Relaxed structures: YIrGe2

Hydrostatic pressure was applied to YIrGe2. The atoms and the lattice relaxed at each pressure.

YIrGe2 (Cmcm), relaxed in r2SCAN:
{"group": "Cmcm", "cell": {"a": 4.162, "b": 16.909, "c": 4.399}, "sites": [["Ge", "4c", 0, 0.2544, 0.75], ["Ge", "4c", 0, 0.464, 0.25], ["Ir", "4c", 0, 0.3234, 0.25], ["Y", "4c", 0, 0.1083, 0.25]]}

YIrGe2 (Cmcm), relaxed in HSEsol:
{"group": "Cmcm", "cell": {"a": 4.177, "b": 16.891, "c": 4.284}, "sites": [["Ge", "4c", 0, 0.2521, 0.75], ["Ge", "4c", 0, 0.4622, 0.25], ["Ir", "4c", 0, 0.3231, 0.25], ["Y", "4c", 0, 0.1107, 0.25]]}

YIrGe2 (Cmcm), at 3 GPa, relaxed in r2SCAN:
{"group": "Cmcm", "cell": {"a": 4.112, "b": 16.848, "c": 4.364}, "sites": [["Ge", "4c", 0, 0.2546, 0.25], ["Ge", "4c", 0, 0.4646, 0.75], ["Ir", "4c", 0, 0.3241, 0.75], ["Y", "4c", 0, 0.1074, 0.75]]}

YIrGe2 (Cmcm), at 3 GPa, relaxed in PBEsol:
{"group": "Cmcm", "cell": {"a": 4.06, "b": 16.808, "c": 4.353}, "sites": [["Ge", "4c", 0, 0.2555, 0.75], ["Ge", "4c", 0, 0.4651, 0.25], ["Ir", "4c", 0, 0.3246, 0.25], ["Y", "4c", 0, 0.1074, 0.25]]}

YIrGe2 (Cmcm), at 3 GPa, relaxed in HSEsol:
{"group": "Cmcm", "cell": {"a": 4.124, "b": 16.824, "c": 4.258}, "sites": [["Ge", "4c", 0, 0.2527, 0.25], ["Ge", "4c", 0, 0.4628, 0.75], ["Ir", "4c", 0, 0.3238, 0.75], ["Y", "4c", 0, 0.1097, 0.75]]}

YIrGe2 (Cmcm), at 3 GPa, relaxed in HSE06:
{"group": "Cmcm", "cell": {"a": 4.157, "b": 16.939, "c": 4.287}, "sites": [["Ge", "4c", 0, 0.2526, 0.75], ["Ge", "4c", 0, 0.4626, 0.25], ["Ir", "4c", 0, 0.3237, 0.25], ["Y", "4c", 0, 0.1098, 0.25]]}

YIrGe2 (Cmcm), at 6 GPa, relaxed in r2SCAN:
{"group": "Cmcm", "cell": {"a": 4.066, "b": 16.801, "c": 4.333}, "sites": [["Ge", "4c", 0, 0.2549, 0.75], ["Ge", "4c", 0, 0.465, 0.25], ["Ir", "4c", 0, 0.3248, 0.25], ["Y", "4c", 0, 0.1067, 0.25]]}

YIrGe2 (Cmcm), at 6 GPa, relaxed in PBEsol:
{"group": "Cmcm", "cell": {"a": 4.005, "b": 16.782, "c": 4.324}, "sites": [["Ge", "4c", 0, 0.2561, 0.75], ["Ge", "4c", 0, 0.4656, 0.25], ["Ir", "4c", 0, 0.3254, 0.25], ["Y", "4c", 0, 0.1065, 0.25]]}

YIrGe2 (Cmcm), at 6 GPa, relaxed in HSEsol:
{"group": "Cmcm", "cell": {"a": 4.076, "b": 16.775, "c": 4.233}, "sites": [["Ge", "4c", 0, 0.2532, 0.25], ["Ge", "4c", 0, 0.4633, 0.75], ["Ir", "4c", 0, 0.3245, 0.75], ["Y", "4c", 0, 0.1088, 0.75]]}

YIrGe2 (Cmcm), at 6 GPa, relaxed in HSE06:
{"group": "Cmcm", "cell": {"a": 4.108, "b": 16.883, "c": 4.261}, "sites": [["Ge", "4c", 0, 0.2531, 0.75], ["Ge", "4c", 0, 0.4631, 0.25], ["Ir", "4c", 0, 0.3244, 0.25], ["Y", "4c", 0, 0.1089, 0.25]]}

YIrGe2 (Cmcm), at 9 GPa, relaxed in r2SCAN:
{"group": "Cmcm", "cell": {"a": 4.02, "b": 16.774, "c": 4.304}, "sites": [["Ge", "4c", 0, 0.2552, 0.75], ["Ge", "4c", 0, 0.4654, 0.25], ["Ir", "4c", 0, 0.3254, 0.25], ["Y", "4c", 0, 0.1061, 0.25]]}

YIrGe2 (Cmcm), at 9 GPa, relaxed in PBEsol:
{"group": "Cmcm", "cell": {"a": 3.941, "b": 16.792, "c": 4.3}, "sites": [["Ge", "4c", 0, 0.2569, 0.75], ["Ge", "4c", 0, 0.4659, 0.25], ["Ir", "4c", 0, 0.3263, 0.25], ["Y", "4c", 0, 0.1055, 0.25]]}

YIrGe2 (Cmcm), at 9 GPa, relaxed in HSE06:
{"group": "Cmcm", "cell": {"a": 4.056, "b": 16.845, "c": 4.239}, "sites": [["Ge", "4c", 0, 0.2537, 0.75], ["Ge", "4c", 0, 0.4637, 0.25], ["Ir", "4c", 0, 0.3251, 0.25], ["Y", "4c", 0, 0.1079, 0.25]]}
